Relaxed structures: V5Au

Films of V5Au with (100) faces were cut to different thicknesses. Each has the bulk's composition, and bare surfaces. Indices refer to the conventional cell of the ordered crystal (Cmmm). On the cubic axes of the simpler crystal in which V and Au aren't told apart, (100) is of the type {110}. The in-plane lattice was held at the bulk's, and all atoms relaxed.

The (100) surface of V5Au (Cmmm), 4.4 Å film, relaxed in r2SCAN:
12
Lattice="3.068 0 0 0 12.2616 0 0 0 15.182" pbc="T T F"
Au 1.534 0 5.588
V 1.534 4.136 6.639
V 1.534 8.125 6.639
V 0 2.084 6.659
V 0 10.178 6.659
V 0 6.131 7.311
V 0 0 7.871
V 1.534 1.995 8.543
V 0 4.047 8.523
V 0 8.215 8.523
V 1.534 10.267 8.543
Au 1.534 6.131 9.594

The (100) surface of V5Au (Cmmm), 4.4 Å film, relaxed in PBEsol:
12
Lattice="3.0496 0 0 0 12.2056 0 0 0 15.182" pbc="T T F"
Au 1.525 0 5.612
V 0 2.085 6.657
V 1.525 4.121 6.651
V 1.525 8.084 6.651
V 0 10.12 6.657
V 0 6.103 7.326
V 0 0 7.856
V 1.525 1.981 8.531
V 0 4.018 8.525
V 0 8.188 8.525
V 1.525 10.224 8.531
Au 1.525 6.103 9.57

The (100) surface of V5Au (Cmmm), 6.5 Å film, relaxed in r2SCAN:
18
Lattice="3.068 0 0 0 12.2616 0 0 0 17.364" pbc="T T F"
V 0 6.131 6.4
Au 1.534 0 6.514
V 0 2.259 6.562
V 1.534 4.179 6.615
V 1.534 8.082 6.615
V 0 10.003 6.562
V 0 0 8.682
V 1.534 2.077 8.682
V 0 3.984 8.682
Au 1.534 6.131 8.682
V 0 8.278 8.682
V 1.534 10.185 8.682
V 1.534 4.179 10.749
V 1.534 8.082 10.749
Au 1.534 0 10.85
V 0 2.259 10.802
V 0 10.003 10.802
V 0 6.131 10.964

The (100) surface of V5Au (Cmmm), 6.5 Å film, relaxed in PBEsol:
18
Lattice="3.0496 0 0 0 12.2056 0 0 0 17.364" pbc="T T F"
V 0 6.103 6.426
Au 1.525 0 6.529
V 0 2.245 6.6
V 1.525 4.167 6.625
V 1.525 8.039 6.625
V 0 9.961 6.6
V 0 0 8.682
V 1.525 2.066 8.682
V 0 3.966 8.682
Au 1.525 6.103 8.682
V 0 8.239 8.682
V 1.525 10.14 8.682
V 1.525 4.167 10.739
V 1.525 8.039 10.739
Au 1.525 0 10.835
V 0 2.245 10.764
V 0 9.961 10.764
V 0 6.103 10.938

The (100) surface of V5Au (Cmmm), 8.7 Å film, relaxed in r2SCAN:
24
Lattice="3.068 0 0 0 12.2616 0 0 0 19.546" pbc="T T F"
Au 1.534 0 6.315
V 0 6.131 6.524
V 0 2.293 6.645
V 0 9.969 6.645
V 1.534 4.213 6.665
V 1.534 8.049 6.665
V 0 0 8.456
V 1.534 2.055 8.645
V 1.534 10.206 8.645
V 0 3.983 8.745
V 0 8.279 8.745
Au 1.534 6.131 8.793
Au 1.534 0 10.753
V 0 2.148 10.801
V 0 10.114 10.801
V 1.534 4.076 10.902
V 1.534 8.186 10.902
V 0 6.131 11.091
V 1.534 1.918 12.881
V 0 3.838 12.901
V 0 8.423 12.901
V 1.534 10.344 12.881
V 0 0 13.022
Au 1.534 6.131 13.231

The (100) surface of V5Au (Cmmm), 8.7 Å film, relaxed in PBEsol:
24
Lattice="3.0496 0 0 0 12.2056 0 0 0 19.546" pbc="T T F"
Au 1.525 0 6.337
V 0 6.103 6.56
V 0 2.274 6.682
V 1.525 4.193 6.699
V 1.525 8.012 6.699
V 0 9.931 6.682
V 0 0 8.469
V 1.525 2.042 8.658
V 1.525 10.164 8.658
V 0 3.967 8.758
Au 1.525 6.103 8.811
V 0 8.239 8.758
Au 1.525 0 10.735
V 0 2.136 10.788
V 0 10.07 10.788
V 1.525 4.061 10.888
V 1.525 8.145 10.888
V 0 6.103 11.077
V 1.525 1.909 12.847
V 1.525 10.296 12.847
V 0 3.829 12.864
V 0 8.377 12.864
V 0 0 12.986
Au 1.525 6.103 13.209
